YNbFe4 (F-43m)

YNbFe4 was modelled from YHfFe4 (F-43m; itself made from YFe2 by substitution) by replacing Hf by Nb.

PBEsol: plane-wave DFT (GPAW), gave the structure
PET-OMat-S: machine-learned potential, relaxed for itself
r2SCAN: meta-GGA DFT (VASP), at the PBEsol geometry
LDA: plane-wave DFT (VASP), at the PBEsol geometry

Computing times, on virtual CPUs of a shared server
Method | k-points | One run
PBEsol (GPAW) | 10×10×10 | 1.8 min on 8 CPUs
LDA (VASP) | 10×10×10 | not given
r2SCAN (VASP) | 10×10×10 | not given
PET-OMat-S | n/a | under 1 s on 1 CPU
One run is the wall time to compute the 6-atom cell from scratch, at fixed geometry with those k-points, plus any analysis of its bands, orbitals and charges, which differs between methods.

The density of states is a broadened average over interpolated bands, and can be 20% or more from the value at the Fermi level itself. Bulk YNbFe4 was computed with parallel spins. At its relaxed geometry under PBEsol, one antiparallel start ends about 115 meV per magnetic atom higher, and no other order was tried.

The crystal is cubic (F-43m). Its primitive cell in extended XYZ format, in Å:
6
Lattice="0 3.4761 3.4761 3.4761 0 3.4761 3.4761 3.4761 0" pbc="T T T"
Fe 4.341 6.088 4.341
Fe 6.088 4.341 4.341
Fe 6.088 6.088 6.088
Fe 4.341 4.341 6.088
Y 3.476 3.476 3.476
Nb 1.738 1.738 1.738

At 0 K, PET-OMat-S finds no imaginary vibration in a supercell of 48 atoms.

Property | Method and value
Formation energy (eV/atom) | PBEsol gives −0.075, PET-OMat-S gives −0.033
Spin moment per atom (μB) | PBEsol gives 0.97, r2SCAN gives 1.12, LDA gives 0.90
Volume per atom (Å³) | PBEsol gives 14.00, PET-OMat-S gives 14.48
Bulk modulus (GPa) | PET-OMat-S gives 117
Density of states at E_F (states/eV per atom) | PBEsol gives 0.85, r2SCAN gives 0.59, LDA gives 1.20

It has no band gap in PBEsol, and the states at the Fermi level are mainly Fe d.